Computed properties of Ca8ZnSnO10 (R-3m)

Ca8ZnSnO10 was modelled from Mg4ZnO5 (R-3m; itself made from MgO by substitution) by replacing 50% of the Zn by Cd in an ordered pattern, then replacing Mg by Ca, then replacing Cd by Sn.

VASP relaxed the cell in PBE, with PBE PAW potentials (O, Ca_sv, Zn, Sn_d), a 520 eV cutoff, Gaussian smearing of 0.1 eV. A copy was also relaxed with the machine-learned potential MACE-MPA-0.

Computing times, on virtual CPUs of a shared server
Method | k-points | One run
PBE (VASP) | 5×5×5 | 2.1 min on 8 CPUs
MACE-MPA-0 | n/a | under 1 s on 1 CPU
One run is the wall time to compute the 20-atom cell from scratch, at fixed geometry with those k-points, plus any analysis of its bands, orbitals and charges, which differs between methods.

A machine-learned potential finds that this structure, once disturbed, distorts and gains at least 29 meV per atom.

data_Ca8ZnSnO10
_symmetry_space_group_name_H-M 'R-3m'
_symmetry_Int_Tables_number 166
_cell_length_a 3.406
_cell_length_b 3.406
_cell_length_c 83.501
_cell_angle_alpha 90
_cell_angle_beta 90
_cell_angle_gamma 120
loop_
_atom_site_label
_atom_site_fract_x
_atom_site_fract_y
_atom_site_fract_z
O1 0 0 0.3472
O2 0 0 0.1468
O3 0 0 0.4473
O4 0 0 0.0469
O5 0 0 0.2529
Ca1 0 0 0.3033
Ca2 0 0 0.2026
Ca3 0 0 0.3969
Ca4 0 0 0.0972
Sn1 0 0 0.5
Zn1 0 0 0

Ca has 6 O at 2.38 to 2.42 Å; Zn has 6 O at 2.28 Å; Sn has 6 O at 2.57 Å.

Band gap (eV): PBE gives 1.71
Formation energy (eV/atom): PBE gives −2.568, MACE-MPA-0 gives −2.700
Volume per atom (Å³): PBE gives 13.98, MACE-MPA-0 gives 13.97
Bulk modulus (GPa): MACE-MPA-0 gives 109

In PBE the gap is nearly direct; the valence edge is mainly O p and Sn s; the conduction edge is mainly O p and Sn p.

At 0 K, MACE-MPA-0 finds it unstable, with imaginary vibration at the zone centre (down to 53i cm⁻¹).